Relaxed structures: ScNb2Al

In ScNb2Al, one Sc atom in 8 was replaced by Mg, Ti or Zr. All runs used one cell of 32 atoms, in which the atoms and the lattice relaxed.

ScNb2Al (P4/mmm), relaxed in PBEsol:
{"group": "P4/mmm", "cell": {"a": 3.974, "c": 4.532}, "sites": [["Al", "1c", 0.5, 0.5, 0], ["Nb", "2e", 0, 0.5, 0.5], ["Sc", "1a", 0, 0, 0]]}

ScNb2Al (P4/mmm), relaxed in r2SCAN+D3(BJ):
{"group": "P4/mmm", "cell": {"a": 3.986, "c": 4.547}, "sites": [["Al", "1c", 0.5, 0.5, 0], ["Nb", "2e", 0, 0.5, 0.5], ["Sc", "1a", 0, 0, 0]]}

ScNb2Al (P4/mmm), relaxed in HSE06:
{"group": "P4/mmm", "cell": {"a": 4.004, "c": 4.569}, "sites": [["Al", "1c", 0.5, 0.5, 0], ["Nb", "2e", 0, 0.5, 0.5], ["Sc", "1a", 0, 0, 0]]}

Mg substituting for Sc in ScNb2Al (P4/mmm), 1 in 8, relaxed in r2SCAN:
{"group": "I4/mmm", "cell": {"a": 11.341, "c": 9.118}, "sites": [["Al", "8i", 0, 0.2484, 0], ["Al", "8j", 0, 0.2501, 0.5], ["Mg", "2a", 0, 0, 0], ["Nb", "16k", 0.1259, 0.3741, 0.25], ["Nb", "16m", 0.1245, 0.1245, 0.249], ["Sc", "2b", 0, 0, 0.5], ["Sc", "4c", 0, 0.5, 0], ["Sc", "8h", 0.2494, 0.2494, 0.5]]}

Mg substituting for Sc in ScNb2Al (P4/mmm), 1 in 8, relaxed in PBEsol:
{"group": "I4/mmm", "cell": {"a": 11.239, "c": 9.033}, "sites": [["Al", "8i", 0, 0.2486, 0], ["Al", "8j", 0, 0.2501, 0.5], ["Mg", "2a", 0, 0, 0], ["Nb", "16k", 0.1258, 0.3742, 0.25], ["Nb", "16m", 0.1246, 0.1246, 0.2491], ["Sc", "2b", 0, 0, 0.5], ["Sc", "4c", 0, 0.5, 0], ["Sc", "8h", 0.2494, 0.2494, 0.5]]}

Mg substituting for Sc in ScNb2Al (P4/mmm), 1 in 8, relaxed in r2SCAN+D3(BJ):
{"group": "I4/mmm", "cell": {"a": 11.272, "c": 9.059}, "sites": [["Al", "8i", 0, 0.2483, 0], ["Al", "8j", 0, 0.2501, 0.5], ["Mg", "2a", 0, 0, 0], ["Nb", "16k", 0.1258, 0.3742, 0.25], ["Nb", "16m", 0.1244, 0.1244, 0.2488], ["Sc", "2b", 0, 0, 0.5], ["Sc", "4c", 0, 0.5, 0], ["Sc", "8h", 0.2493, 0.2493, 0.5]]}

Mg substituting for Sc in ScNb2Al (P4/mmm), 1 in 8, relaxed in HSE06:
{"group": "I4/mmm", "cell": {"a": 11.317, "c": 9.115}, "sites": [["Al", "8i", 0, 0.2485, 0], ["Al", "8j", 0, 0.2503, 0.5], ["Mg", "2a", 0, 0, 0], ["Nb", "16k", 0.1259, 0.3741, 0.25], ["Nb", "16m", 0.1245, 0.1245, 0.2493], ["Sc", "2b", 0, 0, 0.5], ["Sc", "4c", 0, 0.5, 0], ["Sc", "8h", 0.2494, 0.2494, 0.5]]}

Ti substituting for Sc in ScNb2Al (P4/mmm), 1 in 8, relaxed in r2SCAN:
{"group": "I4/mmm", "cell": {"a": 11.307, "c": 9.124}, "sites": [["Al", "8i", 0, 0.2463, 0], ["Al", "8j", 0, 0.2492, 0.5], ["Nb", "16k", 0.1253, 0.3747, 0.25], ["Nb", "16m", 0.1238, 0.1238, 0.2465], ["Sc", "2b", 0, 0, 0.5], ["Sc", "4c", 0, 0.5, 0], ["Sc", "8h", 0.2498, 0.2498, 0.5], ["Ti", "2a", 0, 0, 0]]}

Ti substituting for Sc in ScNb2Al (P4/mmm), 1 in 8, relaxed in PBEsol:
{"group": "I4/mmm", "cell": {"a": 11.207, "c": 9.035}, "sites": [["Al", "8i", 0, 0.2466, 0], ["Al", "8j", 0, 0.2492, 0.5], ["Nb", "16k", 0.1253, 0.3747, 0.25], ["Nb", "16m", 0.1239, 0.1239, 0.2465], ["Sc", "2b", 0, 0, 0.5], ["Sc", "4c", 0, 0.5, 0], ["Sc", "8h", 0.2498, 0.2498, 0.5], ["Ti", "2a", 0, 0, 0]]}

Ti substituting for Sc in ScNb2Al (P4/mmm), 1 in 8, relaxed in r2SCAN+D3(BJ):
{"group": "I4/mmm", "cell": {"a": 11.237, "c": 9.068}, "sites": [["Al", "8i", 0, 0.2465, 0], ["Al", "8j", 0, 0.2492, 0.5], ["Nb", "16k", 0.1253, 0.3747, 0.25], ["Nb", "16m", 0.1239, 0.1239, 0.2466], ["Sc", "2b", 0, 0, 0.5], ["Sc", "4c", 0, 0.5, 0], ["Sc", "8h", 0.2498, 0.2498, 0.5], ["Ti", "2a", 0, 0, 0]]}

Ti substituting for Sc in ScNb2Al (P4/mmm), 1 in 8, relaxed in HSE06:
{"group": "I4/mmm", "cell": {"a": 11.285, "c": 9.113}, "sites": [["Al", "8i", 0, 0.246, 0], ["Al", "8j", 0, 0.2491, 0.5], ["Nb", "16k", 0.1253, 0.3747, 0.25], ["Nb", "16m", 0.1238, 0.1238, 0.2462], ["Sc", "2b", 0, 0, 0.5], ["Sc", "4c", 0, 0.5, 0], ["Sc", "8h", 0.2498, 0.2498, 0.5], ["Ti", "2a", 0, 0, 0]]}

Zr substituting for Sc in ScNb2Al (P4/mmm), 1 in 8, relaxed in r2SCAN:
{"group": "I4/mmm", "cell": {"a": 11.347, "c": 9.16}, "sites": [["Al", "8i", 0, 0.2509, 0], ["Al", "8j", 0, 0.2497, 0.5], ["Nb", "16k", 0.1249, 0.3751, 0.25], ["Nb", "16m", 0.1252, 0.1252, 0.25], ["Sc", "2b", 0, 0, 0.5], ["Sc", "4c", 0, 0.5, 0], ["Sc", "8h", 0.2496, 0.2496, 0], ["Zr", "2a", 0, 0, 0]]}

Zr substituting for Sc in ScNb2Al (P4/mmm), 1 in 8, relaxed in PBEsol:
{"group": "I4/mmm", "cell": {"a": 11.244, "c": 9.071}, "sites": [["Al", "8i", 0, 0.2512, 0], ["Al", "8j", 0, 0.2498, 0.5], ["Nb", "16k", 0.1249, 0.3751, 0.25], ["Nb", "16m", 0.1252, 0.1252, 0.2498], ["Sc", "2b", 0, 0, 0.5], ["Sc", "4c", 0, 0.5, 0], ["Sc", "8h", 0.2496, 0.2496, 0], ["Zr", "2a", 0, 0, 0]]}

Zr substituting for Sc in ScNb2Al (P4/mmm), 1 in 8, relaxed in r2SCAN+D3(BJ):
{"group": "I4/mmm", "cell": {"a": 11.277, "c": 9.105}, "sites": [["Al", "8i", 0, 0.251, 0], ["Al", "8j", 0, 0.2497, 0.5], ["Nb", "16k", 0.1249, 0.3751, 0.25], ["Nb", "16m", 0.1252, 0.1252, 0.2502], ["Sc", "2b", 0, 0, 0.5], ["Sc", "4c", 0, 0.5, 0], ["Sc", "8h", 0.2495, 0.2495, 0], ["Zr", "2a", 0, 0, 0]]}

Zr substituting for Sc in ScNb2Al (P4/mmm), 1 in 8, relaxed in HSE06:
{"group": "I4/mmm", "cell": {"a": 11.322, "c": 9.152}, "sites": [["Al", "8i", 0, 0.2506, 0], ["Al", "8j", 0, 0.2496, 0.5], ["Nb", "16k", 0.1249, 0.3751, 0.25], ["Nb", "16m", 0.1251, 0.1251, 0.2501], ["Sc", "2b", 0, 0, 0.5], ["Sc", "4c", 0, 0.5, 0], ["Sc", "8h", 0.2496, 0.2496, 0], ["Zr", "2a", 0, 0, 0]]}
